Relaxed structures from a DFT study of In on Si's site in Si2ON2 (Cmc21)

They can include metastable forms and reference structures, such as a clean host or a free molecule. Learned potentials proposed many of the starting structures, and made any amorphous part.

A periodic cell (InN32O16Si31, charge -3), relaxed in r2SCAN:
80
Lattice="8.8846 -5.5009 0 -8.8846 -5.5009 0 0 -5.5009 -9.712" pbc="T T T"
Si -2.931 -12.944 -9.695
Si -1.603 -10.179 -9.695
O 4.468 -12.482 -9.595
O -4.5 -12.565 -9.516
Si 7.483 -10.13 -9.541
O -0.015 -9.882 -9.473
N 2.652 -14.374 -8.963
N 1.945 -11.69 -9.008
N 6.948 -11.723 -8.99
N 2.505 -8.957 -9.018
N -2.531 -8.937 -8.969
N 1.793 -6.28 -8.977
N -2.564 -14.428 -8.934
N -1.986 -11.689 -8.948
O 8.388 -10.205 -7.985
Si -1.361 -6.097 -7.35
Si -1.569 -11.824 -7.285
Si 1.594 -11.839 -7.329
Si -5.95 -9.077 -7.335
Si 5.981 -9.078 -7.253
Si -2.81 -9.001 -7.265
Si 2.834 -9.042 -7.336
Si 1.526 -6.314 -7.332
O 0.012 -12.159 -7.096
O 4.392 -9.319 -7.052
O -4.378 -9.355 -6.966
O 0.048 -6.767 -6.77
N 2.52 -13.067 -6.568
N -6.856 -10.327 -6.558
N 1.931 -10.311 -6.586
N -2.398 -7.515 -6.551
N 2.519 -7.541 -6.577
N -2.464 -13.065 -6.505
N -1.903 -10.302 -6.535
N 6.637 -10.39 -6.378
Si 1.613 -10.174 -4.893
Si -1.538 -10.143 -4.856
Si -5.999 -7.446 -4.91
Si -2.827 -7.4 -4.908
Si 2.9 -7.408 -4.926
Si 1.573 -4.687 -4.923
Si 6.053 -7.395 -4.837
Si -1.624 -4.684 -4.84
O -0.017 -4.388 -4.717
O 0.042 -9.829 -4.62
O -4.425 -7.135 -4.644
O 4.472 -7.061 -4.633
N 1.928 -11.728 -4.211
N 2.583 -8.927 -4.198
N -1.929 -11.645 -4.092
N -6.413 -8.942 -4.138
N -2.456 -8.906 -4.096
N 6.45 -8.886 -4.064
N 1.956 -6.188 -4.136
N -1.965 -6.174 -4.047
Si 2.91 -9.091 -2.504
Si -7.29 -6.312 -2.511
Si 1.582 -6.343 -2.466
Si 2.851 -3.568 -2.465
Si -2.857 -9.098 -2.415
Si -1.584 -6.348 -2.401
Si 7.319 -6.277 -2.395
Si -2.82 -3.553 -2.414
O -4.458 -9.385 -2.255
O 0.014 -12.132 -2.248
O 4.492 -9.348 -2.22
O 0.004 -6.66 -2.2
N 2.009 -10.332 -1.927
N -6.414 -7.577 -1.721
N 2.508 -7.577 -1.724
N 6.45 -7.575 -1.668
N -1.94 -4.828 -1.658
N 1.927 -4.822 -1.715
N -2.005 -10.329 -1.629
N -2.508 -7.577 -1.649
In 1 -9.874 -0.111
Si 2.917 -7.424 -0.036
Si 1.568 -4.681 -0.035
Si -2.854 -1.899 -0.01
Si 2.781 -1.878 -0.022

A periodic cell (InN64O32Si63, charge -1), relaxed in r2SCAN:
160
Lattice="-8.8846 0 9.712 8.8846 0 9.712 -8.8846 11.0019 0" pbc="T T T"
N -6.296 7.468 0.733
Si -2.978 1.936 2.444
Si -1.576 4.663 2.416
Si -6 7.397 2.425
Si -7.321 10.127 2.44
O -4.429 7.086 2.714
O -8.912 9.904 2.774
N -2.008 0.706 3.172
N 1.985 0.665 3.154
N -2.525 3.442 3.171
N -6.943 6.168 3.176
N -6.4 8.886 3.207
Si -1.585 0.845 4.832
Si 1.574 0.813 4.817
Si -6.007 3.584 4.815
Si -2.872 3.598 4.848
Si -1.565 6.34 4.847
Si -11.76 9.092 4.85
Si -7.313 6.312 4.852
Si -6.018 9.056 4.863
O -0.003 1.141 5.051
O -4.442 3.945 5.078
O -8.882 6.653 5.101
O -4.449 9.395 5.118
N -6.331 2.062 5.523
N -2.48 2.096 5.605
N 2.482 2.053 5.603
N -6.953 4.798 5.6
N -1.942 4.835 5.603
N -6.382 7.545 5.614
N -2.492 7.578 5.61
N -10.849 10.342 5.607
N -6.951 10.307 5.599
Si -5.994 1.916 7.208
Si -2.85 1.94 7.276
Si 2.845 1.907 7.272
Si -7.313 4.643 7.28
Si -1.568 4.688 7.275
Si 1.567 4.667 7.271
Si -11.753 7.429 7.282
Si -6.02 7.404 7.284
Si -2.871 7.43 7.284
Si -10.471 10.183 7.279
Si -7.325 10.162 7.269
Si -1.581 10.188 7.299
O -4.419 1.628 7.497
O 4.42 1.597 7.505
O -8.895 4.33 7.522
O -0.002 4.358 7.515
O -4.443 7.094 7.53
O -8.899 9.84 7.512
N -6.96 0.672 7.749
N -1.939 0.692 8.04
N 1.923 0.668 8.032
N -6.37 3.413 8.027
N -2.456 3.434 8.038
N 2.46 3.408 8.027
N -10.828 6.188 8.04
N -6.954 6.165 8.028
N -1.937 6.193 8.038
N 1.951 6.165 8.024
N -11.393 8.941 8.037
N -6.397 8.921 8.025
N -2.512 8.94 8.04
Si -1.593 0.844 9.718
Si 1.56 0.82 9.706
In -7.482 0.924 9.692
Si -5.918 3.62 9.702
Si -2.837 3.622 9.704
Si 2.819 3.581 9.7
Si 5.904 3.608 9.71
Si -10.475 6.321 9.716
Si -7.324 6.309 9.702
Si 1.576 6.311 9.698
Si -1.55 6.352 9.71
Si -14.928 9.021 9.706
Si -11.78 9.087 9.71
Si -6.027 9.071 9.698
Si -2.879 9.086 9.713
Si 7.123 0.91 9.761
O -4.37 4.115 9.854
O 4.355 4.065 9.905
O 0.017 6.719 9.938
O -13.352 9.402 9.933
O -4.457 9.405 9.949
O -0.013 1.163 9.966
O -8.897 6.632 9.965
O -9.274 1.58 10.201
N 6.021 2.056 10.45
N 1.838 4.779 10.445
N -6.389 7.555 10.439
N -6.965 10.306 10.449
N -2.528 2.094 10.475
N 2.515 2.052 10.455
N -6.087 2.176 10.529
N -10.865 4.806 10.463
N -6.927 4.815 10.455
N -1.876 4.833 10.468
N -11.393 7.576 10.468
N -2.497 7.578 10.465
N -15.93 10.085 10.513
N -10.854 10.334 10.469
N -1.972 10.338 10.471
Si 2.824 1.915 12.145
Si -7.306 4.645 12.125
Si 1.542 4.672 12.132
Si -11.752 7.428 12.146
Si -6.015 7.4 12.109
Si -2.872 7.436 12.137
Si -10.459 10.176 12.138
Si -7.33 10.152 12.124
Si -1.586 10.205 12.144
Si -5.932 1.935 12.169
Si -2.851 1.936 12.166
Si -1.569 4.693 12.152
O -8.887 4.341 12.367
O -0.014 4.348 12.445
O -4.442 7.08 12.367
O -8.896 9.791 12.358
O 4.366 1.592 12.532
O -4.384 1.589 12.558
N -6.372 8.915 12.848
N -1.888 0.698 12.89
N 1.876 0.674 12.863
N -6.381 3.433 12.922
N 2.482 3.443 12.86
N -2.501 3.459 12.901
N -10.809 6.188 12.884
N -6.947 6.168 12.873
N -1.942 6.202 12.899
N -11.397 8.946 12.898
N -2.513 8.947 12.888
Si -7.309 6.313 14.547
Si -6.015 9.047 14.522
Si -1.556 0.838 14.576
Si 1.573 0.81 14.558
Si -6.02 3.569 14.579
Si -2.876 3.588 14.575
Si -1.572 6.338 14.574
Si -11.759 9.091 14.575
O 0.01 1.167 14.839
O -4.448 3.898 14.841
O -8.877 6.659 14.806
O -4.452 9.397 14.798
N -6.995 10.248 15.224
N -2.489 2.08 15.324
N -6.95 4.81 15.316
N -1.954 4.832 15.331
N -6.363 7.538 15.292
N -2.489 7.587 15.323
N -10.839 10.336 15.33
Si -7.319 10.141 16.916
Si -2.891 1.929 16.99
Si -1.584 4.668 17.007
Si -6.011 7.409 16.974
O -4.437 7.084 17.223
O -8.898 9.834 17.221
N -6.401 8.906 17.723
N -1.991 0.686 17.769
N -2.541 3.442 17.756

A periodic cell (InN64O32Si63, charge -3), relaxed in r2SCAN:
160
Lattice="-8.8846 0 9.712 8.8846 0 9.712 -8.8846 11.0019 0" pbc="T T T"
N -6.352 7.533 0.74
O -1.039 1.56 1.764
Si -2.684 1.871 2.339
Si -1.577 4.644 2.422
Si -6.041 7.444 2.425
Si -7.372 10.181 2.421
Si -10.512 10.231 2.487
O -4.468 7.126 2.723
O -8.94 9.928 2.82
N 1.948 0.684 3.188
N -2.43 3.401 3.201
N -6.971 6.195 3.174
N -6.435 8.931 3.203
N -2.357 0.483 3.411
Si 1.5 0.829 4.828
Si -5.994 3.599 4.822
Si -2.862 3.553 4.839
Si -1.684 0.774 4.905
Si -7.325 6.336 4.853
Si -1.595 6.32 4.86
Si -11.757 9.079 4.868
Si -6.045 9.094 4.857
Si -2.878 9.091 4.88
O -0.084 1.11 5.046
O -4.427 3.952 5.066
O -8.9 6.654 5.108
O -4.462 9.406 5.104
N -6.33 2.091 5.557
N 2.403 2.081 5.612
N -6.941 4.828 5.601
N -1.96 4.817 5.622
N -6.403 7.578 5.615
N -2.512 7.57 5.624
N -6.979 10.33 5.622
N -2.5 2.084 5.673
N -10.849 10.275 5.71
Si -6.015 1.921 7.256
Si -2.869 1.936 7.326
Si 2.82 1.935 7.27
Si -7.317 4.672 7.277
Si -1.593 4.681 7.29
Si 1.55 4.692 7.275
Si -11.775 7.421 7.304
Si -6.03 7.434 7.284
Si -2.877 7.441 7.304
Si -7.336 10.187 7.295
Si -1.584 10.219 7.328
Si -10.474 10.156 7.355
O 4.389 1.618 7.456
O -8.901 4.357 7.512
O -0.019 4.372 7.525
O -4.457 7.109 7.532
O -4.436 1.646 7.562
O -8.896 9.838 7.6
N -6.951 0.687 7.814
N 1.903 0.698 8.046
N 2.443 3.438 8.028
N -6.379 3.451 8.026
N -6.975 6.201 8.027
N 1.923 6.193 8.033
N -6.391 8.95 8.033
N -1.951 0.681 8.086
N -2.47 3.435 8.077
N -10.848 6.182 8.054
N -1.967 6.184 8.053
N -11.405 8.915 8.091
N -2.498 8.937 8.059
In -7.958 1.036 9.649
Si 1.573 0.856 9.727
Si -5.994 3.586 9.716
Si -2.865 3.598 9.735
Si 2.822 3.624 9.697
Si 5.865 3.597 9.677
Si -10.497 6.306 9.732
Si -7.34 6.34 9.704
Si -1.584 6.346 9.725
Si 1.554 6.345 9.71
Si -14.979 9.113 9.726
Si -6.018 9.095 9.706
Si -2.855 9.116 9.739
Si -1.587 0.831 9.754
Si -11.809 9.076 9.752
Si 7.332 0.992 9.901
O -4.419 3.994 9.926
O 4.34 4.163 9.872
O -0.016 6.708 9.944
O -0.009 1.158 10
O -8.918 6.65 9.964
O -13.375 9.42 9.969
O -4.45 9.394 9.953
N 5.931 2.041 10.272
N -6.414 7.588 10.449
N -2.516 2.079 10.499
N 2.514 2.1 10.453
N -6.335 2.155 10.502
N -10.874 4.789 10.464
N -1.92 4.826 10.488
N 1.831 4.813 10.453
N -6.925 4.856 10.454
N -11.422 7.559 10.492
N -2.516 7.571 10.473
N -15.963 10.205 10.5
N -10.851 10.315 10.496
N -6.941 10.338 10.46
N -1.97 10.339 10.513
Si -6.032 1.932 12.122
Si 2.95 1.958 12.131
Si -7.297 4.68 12.123
Si 1.537 4.681 12.138
Si -6.017 7.426 12.116
Si -2.872 7.419 12.147
Si -7.292 10.204 12.139
Si -2.896 1.92 12.173
Si -1.589 4.668 12.167
Si -11.777 7.416 12.168
Si -10.455 10.175 12.165
O -4.455 1.6 12.445
O 4.498 1.753 12.401
O -0.025 4.34 12.437
O -8.873 4.426 12.36
O -4.451 7.074 12.356
O -8.871 9.871 12.383
N -1.945 0.684 12.912
N 1.978 0.712 12.87
N -2.524 3.434 12.917
N -6.394 3.451 12.913
N 2.486 3.466 12.871
N -10.856 6.167 12.901
N -6.939 6.198 12.885
N -1.965 6.17 12.911
N -11.377 8.929 12.918
N -6.367 8.938 12.86
N -2.479 8.877 12.926
Si -6.019 9.069 14.539
Si -1.562 0.834 14.592
Si 1.603 0.841 14.555
Si -6.049 3.575 14.575
Si -2.891 3.567 14.597
Si -7.325 6.336 14.552
Si -1.592 6.331 14.581
O 0.018 1.168 14.78
O -4.47 3.876 14.847
O -8.902 6.658 14.795
O -4.452 9.378 14.819
N -6.98 10.283 15.237
N -2.496 2.068 15.342
N -6.96 4.835 15.32
N -1.961 4.822 15.326
N -6.397 7.565 15.311
N -2.513 7.561 15.349
N -10.834 10.327 15.338
Si -7.319 10.191 16.939
Si -2.894 1.902 17.033
Si -1.601 4.67 17.003
Si -6.035 7.442 16.995
O -4.464 7.094 17.237
O -8.895 9.836 17.198
N -2.57 3.466 17.718
N -6.406 8.94 17.736
N -2.003 0.679 17.789

A periodic cell (InN64O32Si63, charge -2, atomic moments summing to 0.6 μB), relaxed in r2SCAN:
160
Lattice="-8.8846 0 9.712 8.8846 0 9.712 -8.8846 11.0019 0" pbc="T T T"
N -6.314 7.496 0.735
O -0.469 1.542 1.237
Si -2.947 1.928 2.422
Si -1.575 4.662 2.423
Si -6.015 7.42 2.423
Si -10.466 10.216 2.448
Si -7.335 10.154 2.426
O -4.443 7.103 2.716
O -8.913 9.902 2.81
N -2.095 0.662 3.233
N 1.992 0.66 3.179
N -2.503 3.432 3.179
N -6.951 6.181 3.177
N -6.412 8.903 3.206
Si 1.562 0.814 4.824
Si -6.007 3.586 4.821
Si -2.867 3.594 4.849
Si -1.605 0.837 4.85
Si -7.314 6.322 4.854
Si -1.572 6.343 4.854
Si -11.757 9.093 4.859
Si -6.026 9.069 4.859
O -0.017 1.131 5.057
O -4.439 3.946 5.069
O -8.885 6.654 5.107
O -4.452 9.399 5.119
N -6.33 2.069 5.536
N -2.47 2.106 5.627
N 2.466 2.059 5.612
N -6.949 4.808 5.601
N -1.95 4.84 5.614
N -6.384 7.554 5.616
N -2.489 7.587 5.622
N -10.854 10.337 5.637
N -6.957 10.311 5.612
Si -5.99 1.91 7.23
Si 2.844 1.915 7.277
Si -2.841 1.952 7.292
Si -7.311 4.651 7.28
Si -1.572 4.698 7.284
Si 1.566 4.672 7.272
Si -11.756 7.432 7.295
Si -6.018 7.415 7.287
Si -2.864 7.45 7.298
Si -10.472 10.184 7.301
Si -7.327 10.168 7.28
Si -1.569 10.22 7.328
O 4.416 1.609 7.507
O -4.405 1.661 7.507
O -8.896 4.348 7.523
O -0.005 4.365 7.516
O -4.44 7.112 7.535
O -8.899 9.843 7.536
N -6.89 0.649 7.787
N 1.921 0.675 8.04
N -6.374 3.423 8.02
N 2.458 3.417 8.034
N -6.953 6.175 8.029
N -1.941 6.202 8.048
N 1.947 6.169 8.028
N -6.399 8.928 8.033
N -1.935 0.697 8.056
N -2.451 3.446 8.056
N -10.831 6.194 8.051
N -11.395 8.942 8.056
N -2.499 8.954 8.055
Si -1.589 0.844 9.733
Si 1.564 0.826 9.714
In -7.783 0.981 9.659
Si -5.96 3.582 9.708
Si -2.852 3.617 9.717
Si 2.823 3.594 9.704
Si 5.907 3.593 9.718
Si -10.478 6.323 9.728
Si -7.324 6.312 9.705
Si 1.574 6.326 9.703
Si -1.562 6.358 9.721
Si -14.95 9.069 9.715
Si -11.79 9.09 9.726
Si -6.022 9.075 9.705
Si -2.866 9.111 9.73
Si 7.326 0.939 9.853
O -4.399 4.051 9.885
O 4.359 4.073 9.912
O 0.009 6.709 9.945
O -13.358 9.408 9.944
O -0.009 1.157 9.98
O -8.899 6.641 9.965
O -4.455 9.402 9.952
N 6.039 2.044 10.418
N -6.393 7.56 10.444
N -6.209 2.138 10.497
N -2.512 2.097 10.486
N 2.506 2.067 10.458
N -10.865 4.807 10.47
N -6.935 4.818 10.454
N -1.905 4.84 10.481
N 1.843 4.793 10.45
N -11.397 7.579 10.482
N -2.501 7.584 10.473
N -15.932 10.149 10.506
N -10.856 10.335 10.483
N -6.959 10.312 10.457
N -1.964 10.338 10.495
Si -5.981 1.921 12.128
Si 2.83 1.931 12.146
Si -7.305 4.649 12.125
Si 1.537 4.684 12.134
Si -6.013 7.405 12.113
Si -2.868 7.442 12.145
Si -7.324 10.164 12.133
Si -2.868 1.937 12.168
Si -1.583 4.692 12.161
Si -11.761 7.431 12.158
Si -10.464 10.183 12.153
O -8.885 4.388 12.39
O -0.022 4.356 12.435
O -4.44 7.086 12.369
O -8.895 9.815 12.367
O -4.413 1.602 12.492
O 4.376 1.638 12.504
N -1.912 0.701 12.907
N 1.891 0.684 12.87
N -6.39 3.427 12.914
N -2.507 3.454 12.915
N 2.469 3.453 12.869
N -10.829 6.186 12.895
N -6.934 6.171 12.878
N -1.95 6.2 12.91
N -11.392 8.948 12.914
N -6.373 8.919 12.853
N -2.501 8.938 12.906
Si -7.308 6.315 14.548
Si -6.017 9.049 14.529
Si -1.561 0.844 14.593
Si 1.581 0.816 14.568
Si -6.029 3.563 14.571
Si -2.881 3.584 14.592
Si -1.577 6.341 14.583
Si -11.757 9.102 14.592
O 0.012 1.17 14.83
O -4.457 3.893 14.841
O -8.879 6.658 14.8
O -4.452 9.392 14.804
N -6.991 10.252 15.226
N -2.489 2.084 15.346
N -6.951 4.811 15.317
N -1.961 4.836 15.34
N -6.367 7.54 15.298
N -2.489 7.588 15.338
N -10.845 10.348 15.35
Si -7.304 10.156 16.929
Si -2.881 1.919 17.027
Si -1.59 4.674 17.016
Si -6.015 7.416 16.984
O -4.44 7.084 17.227
O -8.887 9.834 17.193
N -6.402 8.906 17.729
N -1.974 0.703 17.809
N -2.543 3.453 17.762

A periodic cell (InN64O32Si63, charge -3), relaxed in r2SCAN:
160
Lattice="-8.8846 0 9.712 8.8846 0 9.712 -8.8846 11.0019 0" pbc="T T T"
Si -2.893 3.562 0.018
N -6.329 7.536 0.739
O -0.502 0.775 1.724
Si -1.567 4.671 2.429
Si -6.001 7.448 2.421
Si -7.351 10.167 2.422
Si -10.26 10.406 2.367
Si -2.902 1.919 2.458
O -4.433 7.075 2.698
O -8.847 9.715 2.943
N 2.005 0.666 3.198
N -2.476 3.441 3.205
N -6.944 6.208 3.177
N -6.334 8.943 3.187
N -2.26 0.614 3.35
Si 1.546 0.822 4.826
Si -5.995 3.602 4.826
Si -11.719 9.122 4.802
Si -1.638 0.825 4.885
Si -2.849 3.597 4.87
Si -7.31 6.341 4.852
Si -1.558 6.344 4.859
Si -6.013 9.092 4.851
O -0.037 1.132 5.045
O -4.424 3.956 5.073
O -8.881 6.647 5.118
O -4.44 9.409 5.146
N -6.318 2.084 5.542
N 2.449 2.074 5.621
N -6.93 4.829 5.603
N -1.929 4.843 5.625
N -6.385 7.577 5.611
N -2.492 7.574 5.613
N -6.951 10.324 5.619
N -2.461 2.123 5.667
N -10.848 10.332 5.677
Si -5.99 1.916 7.242
Si 2.849 1.931 7.28
Si -2.841 1.956 7.317
Si -7.302 4.669 7.279
Si -1.559 4.694 7.295
Si 1.581 4.692 7.28
Si -11.752 7.446 7.282
Si -6.019 7.428 7.28
Si -2.868 7.433 7.289
Si -10.471 10.181 7.322
Si -7.327 10.18 7.282
Si -1.582 10.21 7.328
O 4.419 1.635 7.513
O -4.407 1.67 7.53
O -8.885 4.367 7.514
O 0.012 4.367 7.528
O -4.446 7.093 7.519
O -8.894 9.857 7.568
N -6.889 0.664 7.8
N 1.919 0.691 8.042
N -6.365 3.441 8.024
N 2.482 3.442 8.037
N -10.833 6.198 8.048
N -6.953 6.192 8.031
N -1.939 6.193 8.048
N 1.953 6.192 8.03
N -6.403 8.936 8.033
N -2.512 8.928 8.03
N -1.944 0.696 8.077
N -2.446 3.451 8.074
N -11.391 8.939 8.074
In -7.881 1.117 9.638
Si -1.599 0.842 9.747
Si 1.551 0.834 9.713
Si -5.963 3.595 9.713
Si -2.848 3.618 9.732
Si 2.852 3.595 9.708
Si -10.475 6.337 9.723
Si -7.321 6.332 9.706
Si 1.583 6.349 9.706
Si -1.568 6.354 9.725
Si -14.972 9.121 9.725
Si -11.8 9.092 9.736
Si -6.029 9.084 9.704
Si -2.878 9.087 9.712
Si 7.482 0.862 9.889
O -4.399 4.041 9.904
O 4.416 3.952 9.944
O 0.009 6.689 9.944
O -4.467 9.396 9.93
O -0.02 1.153 9.988
O -8.896 6.662 9.957
O -13.364 9.416 9.953
N -1.966 10.276 10.436
N -2.515 2.097 10.496
N 2.464 2.087 10.455
N 6.312 2.074 10.487
N -6.25 2.159 10.509
N -10.848 4.829 10.475
N -6.927 4.841 10.455
N -1.898 4.834 10.484
N 1.903 4.823 10.455
N -11.392 7.584 10.487
N -6.394 7.574 10.454
N -2.527 7.558 10.457
N -15.948 10.219 10.492
N -10.863 10.335 10.496
N -6.963 10.323 10.458
Si -5.993 1.924 12.136
Si 2.823 1.957 12.132
Si -7.289 4.668 12.128
Si 1.555 4.71 12.133
Si -5.986 7.425 12.12
Si -7.318 10.179 12.138
Si -2.867 1.945 12.178
Si -1.577 4.709 12.165
Si -11.755 7.428 12.161
Si -2.83 7.509 12.153
Si -10.466 10.186 12.163
O 4.383 1.708 12.382
O -8.872 4.381 12.369
O -0.007 4.375 12.413
O -4.415 7.128 12.38
O -8.892 9.836 12.374
O -4.417 1.624 12.483
N -1.918 0.703 12.914
N 1.911 0.7 12.874
N -6.387 3.441 12.92
N -2.49 3.459 12.921
N 2.47 3.472 12.877
N -10.811 6.192 12.899
N -6.918 6.187 12.882
N -1.944 6.213 12.907
N -11.394 8.945 12.916
N -6.373 8.935 12.858
N -2.432 8.989 12.873
Si -5.992 9.073 14.531
Si -1.555 0.843 14.6
Si 1.593 0.829 14.574
Si -6.028 3.572 14.578
Si -2.874 3.586 14.597
Si -7.291 6.335 14.554
Si -1.577 6.357 14.578
Si -11.751 9.099 14.596
O 0.02 1.182 14.821
O -4.452 3.893 14.841
O -8.866 6.668 14.8
O -4.427 9.4 14.786
N -6.977 10.269 15.232
N -2.49 2.082 15.347
N -6.939 4.83 15.323
N -1.961 4.844 15.34
N -6.357 7.563 15.303
N -2.483 7.605 15.33
N -10.819 10.333 15.335
Si -7.306 10.179 16.941
Si -2.862 1.899 17.039
Si -1.584 4.678 17.013
Si -6.008 7.444 16.99
O -4.436 7.097 17.227
O -8.888 9.84 17.197
N -6.397 8.93 17.734
N -2.005 0.665 17.796
N -2.512 3.443 17.765

A periodic cell (InN32O16Si31, charge -1), relaxed in HSE06:
80
Lattice="8.8846 -5.5009 0 -8.8846 -5.5009 0 0 -5.5009 -9.712" pbc="T T T"
Si -2.992 -12.887 -9.707
Si -1.567 -10.179 -9.692
Si 7.147 -10.071 -9.651
Si -2.817 -7.388 -9.705
O 4.526 -12.419 -9.571
O -4.546 -12.462 -9.537
O 0.017 -9.9 -9.448
O -0.369 -14.887 -9.248
N 1.963 -11.734 -8.974
N 2.581 -9.03 -8.979
N 6.045 -8.933 -8.955
N -1.998 -11.683 -8.946
N 6.981 -11.649 -8.937
N -6.056 -8.866 -8.914
N -2.479 -8.911 -8.938
N 1.759 -6.436 -8.924
Si 1.585 -11.887 -7.304
Si -1.558 -11.841 -7.289
Si -5.899 -9.093 -7.273
Si -2.817 -9.069 -7.252
Si 2.844 -9.117 -7.281
Si 5.921 -9.055 -7.251
Si 1.553 -6.376 -7.278
Si -1.564 -6.281 -7.26
O 0.005 -12.213 -7.082
O -4.352 -9.428 -6.882
O 4.389 -9.409 -6.874
O -0.02 -6.579 -6.888
N -6.872 -10.352 -6.565
N 1.909 -10.362 -6.556
N -2.509 -13.051 -6.521
N 2.528 -13.101 -6.532
N -1.862 -10.311 -6.529
N 6.888 -10.285 -6.522
N 2.472 -7.612 -6.53
N -2.476 -7.547 -6.518
Si 1.602 -10.21 -4.868
Si -6.002 -7.473 -4.876
Si 2.896 -7.447 -4.887
Si -1.564 -4.657 -4.863
Si 1.595 -4.715 -4.899
Si -1.526 -10.158 -4.847
Si -2.858 -7.412 -4.848
Si 6.033 -7.397 -4.844
O 0.021 -4.378 -4.668
O 0.041 -9.843 -4.587
O -4.436 -7.134 -4.598
O 4.459 -7.079 -4.62
N 1.915 -11.763 -4.185
N 2.581 -8.966 -4.174
N -1.941 -11.651 -4.085
N -6.379 -8.981 -4.122
N -2.448 -8.911 -4.091
N 6.446 -8.896 -4.087
N -1.964 -6.153 -4.085
N 1.952 -6.221 -4.119
Si 2.923 -9.103 -2.496
Si -7.3 -6.365 -2.505
Si -2.878 -9.07 -2.43
Si 1.583 -6.379 -2.443
Si -1.573 -6.336 -2.415
Si 7.327 -6.299 -2.408
Si -2.816 -3.563 -2.419
Si 2.856 -3.618 -2.446
O 0.007 -12.138 -2.206
O -4.448 -9.415 -2.228
O 4.501 -9.375 -2.208
O -0.001 -6.69 -2.21
N 1.974 -10.35 -1.944
N -6.433 -7.628 -1.699
N -2.53 -7.559 -1.657
N 2.523 -7.609 -1.688
N 6.457 -7.573 -1.654
N 1.946 -4.869 -1.684
N -1.916 -4.82 -1.657
N -1.984 -10.311 -1.64
In 1.407 -10.082 -0.021
Si 2.982 -7.411 -0.014
Si 1.595 -4.729 -0.003
Si 2.796 -1.973 -0.009

A periodic cell (InN32O16Si31, charge -2, net moment 1 μB), relaxed in HSE06:
80
Lattice="8.8846 -5.5009 0 -8.8846 -5.5009 0 0 -5.5009 -9.712" pbc="T T T"
Si -2.997 -12.902 -9.707
Si -1.562 -10.181 -9.69
Si -2.815 -7.383 -9.702
O 4.506 -12.492 -9.583
Si 7.318 -10.051 -9.562
O -4.542 -12.448 -9.542
O 0.025 -9.907 -9.455
N -1.992 -11.69 -8.951
N 1.973 -11.729 -8.992
N 2.575 -9.006 -9.001
N -6.172 -8.908 -8.966
N 6.044 -8.948 -8.995
N 1.757 -6.383 -8.953
N 6.955 -11.657 -8.919
N -2.469 -8.913 -8.942
O -0.452 -14.956 -8.52
Si 1.603 -11.879 -7.322
Si -1.549 -11.845 -7.294
Si -5.946 -9.113 -7.334
Si -2.829 -9.078 -7.263
Si 2.851 -9.091 -7.307
Si 5.953 -9.06 -7.28
Si 1.533 -6.354 -7.315
Si -1.574 -6.281 -7.255
O 0.021 -12.157 -7.076
O -4.38 -9.426 -6.961
O 4.399 -9.344 -6.909
O -0.029 -6.583 -6.88
N 2.532 -13.11 -6.562
N -6.869 -10.36 -6.564
N 1.945 -10.357 -6.576
N -2.471 -13.066 -6.519
N -1.887 -10.322 -6.523
N 6.796 -10.334 -6.474
N -2.471 -7.57 -6.512
N 2.45 -7.6 -6.549
Si 1.622 -10.211 -4.889
Si -6.004 -7.489 -4.903
Si 2.894 -7.445 -4.909
Si -1.584 -4.665 -4.858
Si 1.587 -4.723 -4.914
Si -1.525 -10.157 -4.846
Si -2.853 -7.425 -4.846
Si 6.048 -7.392 -4.847
O 4.465 -7.078 -4.659
O 0.009 -4.399 -4.683
O 0.053 -9.849 -4.621
O -4.436 -7.161 -4.61
N 1.927 -11.767 -4.214
N 2.594 -8.967 -4.187
N -1.943 -11.641 -4.071
N -6.388 -8.988 -4.135
N -2.432 -8.911 -4.073
N 6.465 -8.882 -4.078
N -1.976 -6.158 -4.073
N 1.95 -6.226 -4.128
Si 2.945 -9.113 -2.501
Si -7.261 -6.358 -2.52
Si 1.584 -6.383 -2.454
Si 2.861 -3.62 -2.459
Si -2.862 -9.085 -2.403
Si -1.579 -6.334 -2.41
Si 7.354 -6.265 -2.387
Si -2.783 -3.538 -2.412
O 0.037 -12.12 -2.256
O -4.443 -9.422 -2.25
O 4.533 -9.315 -2.216
O -0.003 -6.685 -2.216
N 2.09 -10.394 -1.927
N -6.423 -7.637 -1.714
N -2.533 -7.553 -1.659
N 2.515 -7.615 -1.711
N 1.947 -4.87 -1.7
N -1.904 -4.814 -1.655
N -1.956 -10.292 -1.6
N 6.499 -7.557 -1.643
In 1.119 -10.024 -0.091
Si 2.951 -7.453 -0.03
Si 1.607 -4.721 -0.017
Si 2.786 -1.927 -0.022
